Relaxed structures from a DFT study of B on As's site in As2Te3 (C2/m)

They can include metastable forms and reference structures, such as a clean host or a free molecule. Learned potentials proposed many of the starting structures, and made any amorphous part.

A periodic cell (As19BTe30, charge -2), relaxed in r2SCAN+rVV10:
50
Lattice="-0.8559 0 9.9521 7.3066 -10.0542 0.0239 7.3066 10.0542 0.0239" pbc="T T T"
Te 5.416 -6.044 0.441
Te 5.365 -2.021 0.416
Te 12.674 0.002 0.435
Te 5.355 2.036 0.417
Te 5.4 6.051 0.441
As 10.147 -4.017 1.432
As 2.823 -2.039 1.359
As 10.111 0.009 1.432
As 2.814 2.039 1.364
As 10.166 4.03 1.43
Te 7.371 -4.09 2.726
Te 7.349 0.013 2.67
Te 7.383 4.097 2.716
Te 7.355 -8.26 2.924
Te 7.356 8.252 2.924
B 1.204 -0.003 3.339
Te 3.545 -4.003 3.379
Te 10.809 -2.001 3.439
Te 3.349 0.002 3.435
Te 10.816 2.007 3.439
Te 3.535 4.009 3.375
As 8.306 -1.997 4.143
As 8.312 2.023 4.146
As 8.379 -6.038 4.214
As 8.387 6.04 4.218
As 5.426 -1.997 5.849
As 5.413 1.999 5.844
As 5.454 -6.07 5.853
As 12.71 -0.003 5.885
As 5.444 6.066 5.85
Te 10.245 -4.009 6.579
Te 2.909 -2.024 6.586
Te 10.214 0.006 6.627
Te 2.899 2.023 6.589
Te 10.255 4.018 6.581
Te 6.414 -8.063 7.344
Te 6.425 -4.008 7.291
Te 6.432 0.01 7.325
Te 6.405 4.012 7.291
Te 6.411 8.062 7.34
As 3.64 -4.053 8.539
As 3.615 4.054 8.541
As 10.918 -1.987 8.642
As 3.624 0.006 8.607
As 10.923 1.986 8.639
Te 1.073 -0.004 9.523
Te 8.38 -6.004 9.573
Te 8.361 -2.012 9.59
Te 8.367 2.022 9.591
Te 8.399 6.005 9.564

A periodic cell (As19BTe30), relaxed in r2SCAN+rVV10:
50
Lattice="-0.8559 0 9.9521 7.3066 -10.0542 0.0239 7.3066 10.0542 0.0239" pbc="T T T"
Te 5.418 -6.029 0.386
Te 5.385 -2.004 0.388
Te 12.667 -0.004 0.403
Te 5.374 2.022 0.39
Te 5.401 6.038 0.395
As 10.17 -4.046 1.44
As 2.895 -2.01 1.382
As 10.122 0.004 1.44
As 2.882 2.008 1.398
As 10.192 4.06 1.439
Te 7.428 0.013 2.734
Te 7.474 -4.107 2.77
Te 7.493 4.119 2.769
Te 7.415 -8.206 2.894
Te 7.412 8.198 2.933
B 1.2 -0.006 3.327
Te 3.689 -3.992 3.363
Te 10.892 -2.026 3.439
Te 10.912 2.031 3.437
Te 3.669 3.995 3.36
Te 3.343 0.001 3.482
As 8.419 -2.021 4.214
As 8.438 2.039 4.212
As 8.538 -6.094 4.262
As 8.561 6.086 4.277
As 5.32 -6.047 5.774
As 5.379 -2.005 5.834
As 12.534 -0.003 5.787
As 5.367 2.022 5.838
As 5.31 6.044 5.777
Te 10.131 -4.038 6.602
Te 2.87 -2 6.572
Te 10.075 0.004 6.64
Te 2.857 2.009 6.581
Te 10.142 4.045 6.608
Te 6.28 -8.064 7.258
Te 6.353 -4.042 7.29
Te 6.353 0.009 7.347
Te 6.341 4.047 7.302
Te 6.274 8.057 7.261
As 3.587 -4.033 8.505
As 3.565 4.043 8.517
As 10.879 -2.001 8.625
As 3.619 0.01 8.583
As 10.892 1.999 8.631
Te 8.375 -6.022 9.589
Te 1.091 -0.002 9.559
Te 8.398 6.022 9.581
Te 8.345 -2.016 9.652
Te 8.359 2.027 9.652

A periodic cell (As19BTe30, charge -1, net moment 1 μB), relaxed in r2SCAN+rVV10 with forces of up to 0.12 eV/Å left:
50
Lattice="-0.8559 0 9.9521 7.3066 -10.0542 0.0239 7.3066 10.0542 0.0239" pbc="T T T"
Te 5.413 -6.031 0.411
Te 5.369 -2.014 0.432
Te 12.673 0.001 0.397
Te 5.366 2.02 0.431
Te 5.403 6.038 0.408
As 10.162 -4.044 1.44
As 2.844 -2.022 1.388
As 10.129 0.009 1.429
As 2.837 2.022 1.388
As 10.175 4.052 1.435
Te 7.417 -4.088 2.739
Te 7.404 0.008 2.705
Te 7.424 4.099 2.729
Te 7.366 -8.223 2.889
Te 7.366 8.22 2.89
B 1.161 -0.001 3.322
Te 3.597 -3.996 3.384
Te 10.863 -2.02 3.433
Te 10.866 2.031 3.433
Te 3.592 3.995 3.383
Te 3.304 0.001 3.463
As 8.439 -6.054 4.229
As 8.377 -2.017 4.176
As 8.379 2.034 4.175
As 8.441 6.057 4.23
As 5.403 -6.033 5.823
As 12.623 0.002 5.819
As 5.382 6.034 5.814
As 5.432 -1.995 5.879
As 5.419 2.005 5.875
Te 10.19 -4.045 6.59
Te 2.918 -2.01 6.572
Te 10.153 0.006 6.628
Te 2.904 2.011 6.572
Te 10.209 4.05 6.591
Te 6.335 -8.066 7.287
Te 6.394 -4.024 7.322
Te 6.385 4.034 7.314
Te 6.328 8.063 7.278
Te 6.407 0.01 7.372
As 3.61 -4.033 8.534
As 3.599 4.033 8.538
As 10.899 -2.005 8.616
As 3.629 0.004 8.607
As 10.908 2.006 8.619
Te 1.084 -0.003 9.542
Te 8.381 -6.02 9.565
Te 8.36 -2.02 9.623
Te 8.368 2.032 9.622
Te 8.395 6.022 9.562

A periodic cell (As19BTe30, charge -2), relaxed in r2SCAN+rVV10:
50
Lattice="-0.8559 0 9.9521 7.3066 -10.0542 0.0239 7.3066 10.0542 0.0239" pbc="T T T"
Te 5.539 2.104 0.132
Te 5.774 -2.24 0.342
Te 5.431 -6.149 0.428
Te 5.451 6.147 0.394
Te 12.728 0.014 0.465
As 3.257 -2.08 1.193
As 3.066 2.076 1.252
As 10.185 -3.916 1.36
As 10.207 0.116 1.648
As 10.086 3.784 1.702
Te 7.466 -4.1 2.727
Te 7.316 -0.067 2.677
Te 7.695 -8.018 2.791
Te 7.352 3.961 2.79
Te 7.678 8.186 2.912
Te 3.933 3.976 3.411
Te 3.827 -4.074 3.508
Te 10.86 -1.991 3.523
Te 3.984 0.016 3.458
Te 10.788 1.952 3.531
As 8.327 -2.046 4.196
As 8.739 -6.099 4.304
As 1.457 0.1 4.327
As 7.542 1.928 4.435
As 8.707 6.31 4.517
As 5.074 1.959 5.294
As 5.057 -6.017 5.615
As 4.84 -2.084 5.606
As 5.209 6.051 5.646
As 12.448 0.015 5.751
Te 2.357 -2.087 6.492
Te 10.053 -3.942 6.624
Te 9.987 0 6.734
Te 9.969 3.988 6.743
Te 2.485 2.11 6.892
Te 6.144 -4.069 7.047
Te 6.212 4.047 7.02
Te 6.164 -8.058 7.144
Te 6.224 8.097 7.211
Te 5.501 -0.063 7.366
B 3.711 0.901 8.379
As 3.656 4.233 8.432
As 10.924 1.954 8.63
As 3.687 -4.313 8.694
As 10.922 -1.896 8.653
Te 1.872 -0.067 9.287
Te 8.379 -2.034 9.626
Te 8.477 -5.989 9.658
Te 8.386 1.978 9.733
Te 8.467 6.057 9.739

A periodic cell (As19BTe30), relaxed in r2SCAN+rVV10:
50
Lattice="-0.8559 0 9.9521 7.3066 -10.0542 0.0239 7.3066 10.0542 0.0239" pbc="T T T"
Te 5.388 -6.11 0.397
Te 5.657 -2.139 0.395
Te 12.669 0.001 0.438
Te 5.656 2.139 0.396
Te 5.388 6.111 0.4
As 3.126 -2.002 1.339
As 3.128 2.005 1.343
As 10.125 -4.002 1.429
As 10.125 4.003 1.426
As 10.146 0.001 1.456
Te 7.383 -4.047 2.632
Te 7.37 0.001 2.603
Te 7.383 4.049 2.63
Te 7.541 -8.077 2.694
Te 7.539 8.078 2.692
Te 3.806 -0.002 3.32
Te 3.69 -4.02 3.437
Te 10.823 1.997 3.45
Te 3.693 4.019 3.44
Te 10.823 -1.999 3.451
As 8.301 -2.007 4.141
As 1.304 -0.001 4.148
As 8.299 2.009 4.14
As 8.481 -6.088 4.191
As 8.479 6.087 4.188
As 5.367 -6.052 5.78
As 12.689 -0.001 5.807
As 5.367 6.051 5.782
As 5.223 -1.993 5.873
As 5.22 1.994 5.867
Te 2.679 -1.98 6.522
Te 2.678 1.976 6.523
Te 10.197 -4.017 6.618
Te 10.211 -0.001 6.604
Te 10.199 4.016 6.616
Te 6.311 -4.015 7.242
Te 6.311 4.01 7.24
Te 6.332 -8.057 7.311
Te 6.332 8.055 7.312
B 2.986 -0.002 7.666
Te 5.278 0.002 7.936
As 10.894 -1.965 8.565
As 10.894 1.966 8.563
As 3.708 -4.158 8.664
As 3.708 4.158 8.667
Te 1.548 0 9.403
Te 8.455 -6.033 9.641
Te 8.366 -1.996 9.591
Te 8.366 1.993 9.588
Te 8.455 6.031 9.641

A periodic cell (As19BTe30), relaxed in r2SCAN+rVV10:
50
Lattice="-0.8559 0 9.9521 7.3066 -10.0542 0.0239 7.3066 10.0542 0.0239" pbc="T T T"
Te 5.595 -1.977 0.333
Te 5.592 1.969 0.334
Te 5.379 -6.024 0.376
Te 5.378 6.02 0.374
Te 12.699 -0.001 0.526
As 3.045 -2.006 1.319
As 3.042 1.996 1.323
As 10.059 -3.954 1.465
As 10.121 0 1.461
As 10.062 3.955 1.466
Te 7.35 -0.003 2.567
Te 7.441 -4.051 2.69
Te 7.434 4.045 2.69
Te 7.623 -8.045 2.808
Te 7.623 8.039 2.806
Te 3.792 -0.012 3.346
Te 3.859 -4.012 3.36
Te 3.862 4.003 3.368
Te 10.784 -1.988 3.481
Te 10.788 1.981 3.48
As 8.234 -1.998 4.146
As 8.237 1.995 4.143
As 1.315 -0.003 4.238
As 8.732 6.243 4.443
As 8.735 -6.257 4.451
As 4.88 -2.106 5.591
As 4.876 2.113 5.577
As 5.279 -6.078 5.716
As 5.266 6.073 5.71
As 12.757 -0.003 5.876
Te 2.392 -2.132 6.457
Te 2.391 2.119 6.456
Te 10.255 -0.002 6.631
Te 10.099 -3.935 6.665
Te 10.109 3.929 6.658
Te 6.17 -3.982 7.066
Te 6.166 3.978 7.057
Te 6.362 -8.023 7.338
Te 6.357 8.012 7.333
Te 5.44 0 7.351
As 3.518 -4.237 8.51
As 3.517 4.232 8.514
As 10.946 -1.946 8.674
As 10.95 1.945 8.672
Te 1.9 -0.002 9.247
B 4.171 -0.004 9.242
Te 8.397 -1.993 9.603
Te 8.401 1.981 9.6
Te 8.363 -5.998 9.682
Te 8.36 5.989 9.672

A periodic cell (As19BTe30), relaxed in HSE06:
50
Lattice="-0.8559 0 9.9521 7.3066 -10.0542 0.0239 7.3066 10.0542 0.0239" pbc="T T T"
Te 5.37 -6.102 0.39
Te 5.648 -2.149 0.366
Te 12.657 0 0.426
Te 5.648 2.15 0.368
Te 5.371 6.104 0.391
As 3.147 -2.008 1.326
As 3.147 2.009 1.33
As 10.136 -4.002 1.43
As 10.135 4.004 1.428
As 10.161 0.001 1.454
Te 7.417 -4.068 2.624
Te 7.392 0.001 2.583
Te 7.416 4.067 2.623
Te 7.592 -8.084 2.697
Te 7.59 8.085 2.695
Te 3.813 -0.002 3.298
Te 3.692 -4.024 3.423
Te 10.807 -1.993 3.439
Te 10.806 1.992 3.438
Te 3.695 4.021 3.425
As 8.305 -2.013 4.106
As 1.342 -0.001 4.14
As 8.306 2.014 4.107
As 8.504 -6.09 4.168
As 8.502 6.089 4.165
As 5.352 -6.057 5.8
As 12.689 -0.001 5.84
As 5.351 6.056 5.801
As 5.185 -1.993 5.891
As 5.18 1.994 5.888
Te 2.665 -1.974 6.544
Te 2.66 1.973 6.545
Te 10.197 -4.003 6.627
Te 10.223 0 6.618
Te 10.198 4.004 6.628
Te 6.278 4.011 7.249
Te 6.306 -8.057 7.326
Te 6.28 -4.014 7.252
Te 6.307 8.055 7.325
B 2.976 -0.001 7.662
Te 5.244 0 7.88
As 10.874 -1.961 8.574
As 10.874 1.961 8.574
As 3.689 -4.167 8.678
As 3.688 4.169 8.68
Te 1.582 -0.001 9.413
Te 8.38 -2.005 9.623
Te 8.38 2.002 9.621
Te 8.469 -6.022 9.659
Te 8.469 6.019 9.658

A periodic cell (As19BTe30), relaxed in HSE06:
50
Lattice="-0.8559 0 9.9521 7.3066 -10.0542 0.0239 7.3066 10.0542 0.0239" pbc="T T T"
Te 5.592 -1.972 0.335
Te 5.59 1.961 0.333
Te 5.367 -6.039 0.37
Te 5.37 6.035 0.368
Te 12.685 -0.002 0.523
As 3.08 -2.006 1.327
As 3.079 1.996 1.327
As 10.037 -3.942 1.457
As 10.143 0.002 1.494
As 10.04 3.946 1.458
Te 7.367 -0.002 2.554
Te 7.461 -4.055 2.663
Te 7.459 4.05 2.663
Te 7.65 -8.048 2.8
Te 7.649 8.039 2.799
Te 3.792 -0.009 3.334
Te 3.849 -4.009 3.362
Te 3.855 3.998 3.371
Te 10.766 -1.99 3.502
Te 10.766 1.984 3.499
As 8.233 -2 4.111
As 8.232 1.997 4.11
As 1.327 -0.005 4.208
As 8.759 -6.272 4.444
As 8.757 6.261 4.442
As 4.86 -2.102 5.623
As 4.856 2.11 5.601
As 5.236 -6.076 5.702
As 5.226 6.069 5.696
As 12.727 -0.003 5.846
Te 2.39 -2.146 6.468
Te 2.39 2.135 6.464
Te 10.258 -0.003 6.644
Te 10.098 -3.939 6.697
Te 10.105 3.931 6.694
Te 6.14 3.992 7.04
Te 6.142 -3.998 7.052
Te 6.334 -8.018 7.283
Te 6.332 8.008 7.277
Te 5.419 0.001 7.365
As 3.522 -4.269 8.54
As 3.523 4.265 8.541
As 10.951 -1.938 8.672
As 10.949 1.934 8.673
B 4.177 -0.006 9.246
Te 1.929 -0.004 9.275
Te 8.427 -1.976 9.623
Te 8.426 1.967 9.624
Te 8.394 -5.994 9.698
Te 8.392 5.987 9.692

A periodic cell (As19BTe30, charge -2), relaxed in HSE06:
50
Lattice="-0.8559 0 9.9521 7.3066 -10.0542 0.0239 7.3066 10.0542 0.0239" pbc="T T T"
Te 5.57 2.1 0.072
Te 5.77 -2.269 0.308
Te 5.486 6.175 0.365
Te 5.335 -6.149 0.456
Te 12.656 0.023 0.484
As 3.285 -2.03 1.12
As 3.145 2.165 1.197
As 10.296 -3.95 1.334
As 10.193 0.062 1.656
As 9.956 3.718 1.77
Te 7.514 -4.126 2.736
Te 7.321 -0.161 2.691
Te 7.723 -7.958 2.8
Te 7.336 3.841 2.853
Te 7.732 8.297 2.954
Te 3.962 3.984 3.35
Te 3.787 -4.081 3.541
Te 10.88 -1.977 3.534
Te 4.022 0.018 3.451
Te 10.729 1.916 3.525
As 8.362 -2.087 4.199
As 8.786 -6.032 4.267
As 1.497 0.212 4.302
As 7.477 1.803 4.471
As 8.731 6.427 4.57
As 5.022 1.823 5.205
As 4.873 -2.194 5.573
As 5.29 6.105 5.639
As 4.975 -6.065 5.675
As 12.386 0.022 5.792
Te 2.424 -2.06 6.491
Te 10.136 -3.938 6.573
Te 9.96 -0.004 6.765
Te 9.91 3.992 6.801
Te 2.471 2.156 6.933
Te 6.234 4.109 7.015
Te 6.094 -4.118 7.069
Te 6.085 -8.056 7.196
Te 6.235 8.133 7.182
Te 5.454 -0.072 7.287
B 3.72 0.906 8.348
As 3.719 4.209 8.301
As 3.621 -4.318 8.726
As 10.93 -1.887 8.671
As 10.852 1.979 8.689
Te 1.902 -0.039 9.28
Te 8.546 -5.948 9.649
Te 8.426 -2.08 9.634
Te 8.34 1.953 9.78
Te 8.447 6.132 9.755

A periodic cell (As19BTe30), relaxed in DD-RSH-CAM:
50
Lattice="-0.8559 0 9.9521 7.3066 -10.0542 0.0239 7.3066 10.0542 0.0239" pbc="T T T"
Te 5.383 -6.105 0.398
Te 5.662 -2.14 0.371
Te 12.671 -0.001 0.437
Te 5.663 2.142 0.373
Te 5.384 6.107 0.398
As 3.135 -2.013 1.336
As 3.136 2.013 1.341
As 10.125 -3.998 1.434
As 10.124 3.999 1.432
As 10.148 0.001 1.456
Te 7.4 -4.066 2.619
Te 7.385 0.001 2.583
Te 7.398 4.066 2.617
Te 7.59 -8.085 2.695
Te 7.589 8.087 2.692
Te 3.831 -0.002 3.308
Te 3.702 -4.029 3.433
Te 3.707 4.026 3.436
Te 10.807 -1.998 3.453
Te 10.806 1.997 3.453
As 8.292 -2.015 4.124
As 8.292 2.016 4.125
As 8.499 -6.092 4.182
As 1.348 -0.001 4.155
As 8.496 6.091 4.18
As 5.363 -6.053 5.789
As 12.707 -0.002 5.83
As 5.361 6.051 5.79
As 5.181 -1.994 5.866
As 5.175 1.995 5.862
Te 2.65 -1.98 6.536
Te 2.644 1.979 6.537
Te 10.192 -4.006 6.619
Te 10.229 -0.001 6.602
Te 10.195 4.007 6.62
Te 6.285 4 7.248
Te 6.319 -8.052 7.333
Te 6.287 -4.003 7.252
Te 6.32 8.051 7.332
B 2.966 -0.001 7.658
Te 5.239 0 7.885
As 10.893 -1.962 8.568
As 10.893 1.963 8.568
As 3.699 -4.163 8.666
As 3.698 4.164 8.668
Te 1.565 -0.001 9.41
Te 8.373 -2 9.612
Te 8.373 1.996 9.609
Te 8.458 -6.027 9.653
Te 8.459 6.023 9.651

A periodic cell (As19BTe30), relaxed in DD-RSH-CAM:
50
Lattice="-0.8559 0 9.9521 7.3066 -10.0542 0.0239 7.3066 10.0542 0.0239" pbc="T T T"
Te 5.609 -1.974 0.343
Te 5.611 1.966 0.344
Te 5.37 -6.027 0.381
Te 5.372 6.024 0.381
Te 12.688 -0.003 0.54
As 3.063 -2.018 1.327
As 3.063 2.007 1.327
As 10.044 -3.944 1.455
As 10.126 0.001 1.488
As 10.045 3.947 1.457
Te 7.366 -0.003 2.552
Te 7.448 -4.057 2.655
Te 7.44 4.053 2.655
Te 7.651 -8.042 2.794
Te 7.651 8.033 2.794
Te 3.807 -0.007 3.346
Te 3.859 -4.011 3.379
Te 3.864 4.003 3.384
Te 10.761 -1.997 3.504
Te 10.762 1.991 3.5
As 8.224 -2.004 4.128
As 8.224 2.002 4.126
As 1.33 -0.005 4.23
As 8.744 -6.242 4.442
As 8.741 6.23 4.437
As 4.858 -2.093 5.606
As 4.854 2.101 5.589
As 5.248 -6.066 5.693
As 5.236 6.061 5.687
As 12.763 -0.004 5.853
Te 2.38 -2.144 6.469
Te 2.38 2.132 6.466
Te 10.281 -0.004 6.624
Te 10.1 -3.942 6.678
Te 10.109 3.934 6.674
Te 6.147 -3.986 7.064
Te 6.143 3.982 7.055
Te 6.339 -8.002 7.3
Te 6.336 7.991 7.295
Te 5.427 -0.001 7.362
As 3.534 -4.235 8.525
As 3.535 4.231 8.529
As 10.952 -1.948 8.664
As 10.951 1.942 8.663
B 4.18 -0.004 9.248
Te 1.923 -0.006 9.259
Te 8.403 -1.978 9.621
Te 8.403 1.97 9.623
Te 8.379 -5.995 9.691
Te 8.377 5.985 9.684

A periodic cell (As19BTe30, charge -2), relaxed in DD-RSH-CAM:
50
Lattice="-0.8559 0 9.9521 7.3066 -10.0542 0.0239 7.3066 10.0542 0.0239" pbc="T T T"
Te 5.542 2.106 0.116
Te 5.79 -2.253 0.329
Te 5.4 -6.15 0.436
Te 5.448 6.146 0.379
Te 12.696 0.008 0.466
As 3.283 -2.067 1.186
As 3.081 2.081 1.241
As 10.21 -3.928 1.37
As 10.201 0.108 1.643
As 10.075 3.777 1.707
Te 7.49 -4.105 2.722
Te 7.34 -0.074 2.698
Te 7.72 -8.011 2.801
Te 7.357 3.931 2.798
Te 7.724 8.192 2.917
Te 3.949 3.976 3.393
Te 3.828 -4.074 3.514
Te 10.86 -1.982 3.528
Te 4.004 0.024 3.458
Te 10.744 1.942 3.546
As 8.333 -2.052 4.205
As 8.761 -6.082 4.298
As 1.49 0.111 4.324
As 7.522 1.919 4.465
As 8.717 6.31 4.519
As 5.05 1.945 5.276
As 5.035 -6.024 5.627
As 4.819 -2.092 5.597
As 5.206 6.07 5.624
As 12.431 0.004 5.756
Te 2.342 -2.076 6.498
Te 10.061 -3.945 6.609
Te 9.992 -0.002 6.733
Te 9.963 3.997 6.759
Te 2.446 2.119 6.918
Te 6.21 4.065 6.992
Te 6.139 -8.056 7.149
Te 6.117 -4.059 7.059
Te 6.214 8.077 7.2
Te 5.478 -0.061 7.34
B 3.713 0.908 8.364
As 3.667 4.228 8.418
As 10.918 -1.909 8.644
As 10.914 1.96 8.634
As 3.679 -4.294 8.69
Te 1.896 -0.066 9.282
Te 8.387 -2.055 9.646
Te 8.5 -5.981 9.666
Te 8.383 1.974 9.739
Te 8.476 6.078 9.756
